Relaxed structures: PbSe

The crystal structure of PbSe was changed from Cmcm to rocksalt or R3m. The composition was held, and the atoms and the lattice relaxed within each structure's symmetry.

PbSe (Cmcm), unstable to distortion according to a learned potential, relaxed in r2SCAN+rVV10+SOC (our DFT code):
{"group": "Cmcm", "cell": {"a": 4.287, "b": 11.976, "c": 4.419}, "sites": [["Pb", "4c", 0, 0.1288, 0.75], ["Se", "4c", 0, 0.362, 0.75]]}

PbSe (Cmcm), unstable to distortion according to a learned potential, relaxed in LDA (SIESTA):
{"group": "Cmcm", "cell": {"a": 4.195, "b": 11.643, "c": 4.434}, "sites": [["Pb", "4c", 0, 0.1258, 0.75], ["Se", "4c", 0, 0.3705, 0.75]]}

PbSe (Fm-3m), started as rocksalt, relaxed in r2SCAN+rVV10+SOC (our DFT code):
{"group": "Fm-3m", "cell": {"a": 6.125}, "sites": [["Pb", "4a", 0, 0, 0], ["Se", "4b", 0, 0, 0.5]]}
